Relaxed structures: Cd2SnO4

In Cd2SnO4, a fraction x of the Sn atoms was replaced by Si. Every composition used one cell of 14 atoms with 2 of these sites, and the atoms and the lattice relaxed.

Cd2SnO4 (Pbam), relaxed in OFR2 (VASP):
{"group": "Pbam", "cell": {"a": 5.597, "b": 9.936, "c": 3.206}, "sites": [["Cd", "4g", 0.0612, 0.3236, 0], ["O", "4g", 0.2362, 0.0394, 0], ["O", "4h", 0.1342, 0.8068, 0.5], ["Sn", "2b", 0, 0, 0.5]]}

Cd4SnSiO8 (P2/m), unstable to distortion according to a learned potential, relaxed in HSE06 (our DFT code):
{"group": "P2/m", "cell": {"a": 5.517, "b": 3.065, "c": 9.756, "beta": 92.33}, "sites": [["Cd", "2m", 0.059, 0, 0.6918], ["Cd", "2m", 0.4415, 0, 0.1622], ["O", "2m", 0.2034, 0, 0.9582], ["O", "2m", 0.2616, 0, 0.4517], ["O", "2n", 0.1249, 0.5, 0.1646], ["O", "2n", 0.3673, 0.5, 0.6944], ["Si", "1b", 0, 0.5, 0], ["Sn", "1h", 0.5, 0.5, 0.5]]}

Cd4SnSiO8 (P2/m), unstable to distortion according to a learned potential, relaxed in PBEsol (our DFT code):
{"group": "P2/m", "cell": {"a": 5.516, "b": 3.062, "c": 9.746, "beta": 91.88}, "sites": [["Cd", "2m", 0.0603, 0, 0.6897], ["Cd", "2m", 0.4406, 0, 0.1615], ["O", "2m", 0.2043, 0, 0.9589], ["O", "2m", 0.2561, 0, 0.4559], ["O", "2n", 0.1224, 0.5, 0.1666], ["O", "2n", 0.3709, 0.5, 0.697], ["Si", "1b", 0, 0.5, 0], ["Sn", "1h", 0.5, 0.5, 0.5]]}

Cd4SnSiO8 (P2/m), unstable to distortion according to a learned potential, relaxed in r2SCAN (our DFT code):
{"group": "P2/m", "cell": {"a": 5.536, "b": 3.068, "c": 9.727, "beta": 92.02}, "sites": [["Cd", "2m", 0.0605, 0, 0.6905], ["Cd", "2m", 0.4402, 0, 0.1619], ["O", "2m", 0.2032, 0, 0.9577], ["O", "2m", 0.2596, 0, 0.4536], ["O", "2n", 0.1235, 0.5, 0.1654], ["O", "2n", 0.3698, 0.5, 0.6959], ["Si", "1b", 0, 0.5, 0], ["Sn", "1h", 0.5, 0.5, 0.5]]}

Cd4SnSiO8 (P2/m), unstable to distortion according to a learned potential, relaxed in OFR2 (VASP):
{"group": "P2/m", "cell": {"a": 5.541, "b": 3.071, "c": 9.754, "beta": 91.75}, "sites": [["Cd", "2m", 0.0605, 0, 0.6893], ["Cd", "2m", 0.4402, 0, 0.1615], ["O", "2m", 0.2036, 0, 0.9581], ["O", "2m", 0.2568, 0, 0.4562], ["O", "2n", 0.1229, 0.5, 0.1666], ["O", "2n", 0.3712, 0.5, 0.6968], ["Si", "1b", 0, 0.5, 0], ["Sn", "1h", 0.5, 0.5, 0.5]]}

Cd4SnSiO8 (P2/m), unstable to distortion according to a learned potential, relaxed in HISS (our DFT code):
{"group": "P2/m", "cell": {"a": 5.479, "b": 3.048, "c": 9.706, "beta": 92.3}, "sites": [["Cd", "2m", 0.0575, 0, 0.6919], ["Cd", "2m", 0.443, 0, 0.1627], ["O", "2m", 0.2034, 0, 0.9577], ["O", "2m", 0.2632, 0, 0.4506], ["O", "2n", 0.1265, 0.5, 0.164], ["O", "2n", 0.3656, 0.5, 0.6935], ["Si", "1b", 0, 0.5, 0], ["Sn", "1h", 0.5, 0.5, 0.5]]}

Cd2SiO4 (Pbam), relaxed in HSE06 (our DFT code):
{"group": "Pbam", "cell": {"a": 5.411, "b": 9.561, "c": 2.906}, "sites": [["Cd", "4g", 0.0558, 0.3272, 0], ["O", "4g", 0.2078, 0.043, 0], ["O", "4h", 0.1192, 0.8297, 0.5], ["Si", "2b", 0, 0, 0.5]]}

Cd2SiO4 (Pbam), relaxed in PBEsol (our DFT code):
{"group": "Pbam", "cell": {"a": 5.404, "b": 9.601, "c": 2.901}, "sites": [["Cd", "4g", 0.0549, 0.3281, 0], ["O", "4g", 0.2093, 0.0417, 0], ["O", "4h", 0.1179, 0.8286, 0.5], ["Si", "2b", 0, 0, 0.5]]}

Cd2SiO4 (Pbam), relaxed in r2SCAN (our DFT code):
{"group": "Pbam", "cell": {"a": 5.432, "b": 9.554, "c": 2.906}, "sites": [["Cd", "4g", 0.0562, 0.3276, 0], ["O", "4g", 0.2077, 0.043, 0], ["O", "4h", 0.1183, 0.8293, 0.5], ["Si", "2b", 0, 0, 0.5]]}

Cd2SiO4 (Pbam), relaxed in OFR2 (VASP):
{"group": "Pbam", "cell": {"a": 5.434, "b": 9.603, "c": 2.913}, "sites": [["Cd", "4g", 0.0553, 0.328, 0], ["O", "4g", 0.2085, 0.0423, 0], ["O", "4h", 0.1184, 0.8287, 0.5], ["Si", "2b", 0, 0, 0.5]]}

Cd2SiO4 (Pbam), relaxed in HISS (our DFT code):
{"group": "Pbam", "cell": {"a": 5.378, "b": 9.506, "c": 2.892}, "sites": [["Cd", "4g", 0.0546, 0.3269, 0], ["O", "4g", 0.2075, 0.0436, 0], ["O", "4h", 0.1208, 0.83, 0.5], ["Si", "2b", 0, 0, 0.5]]}
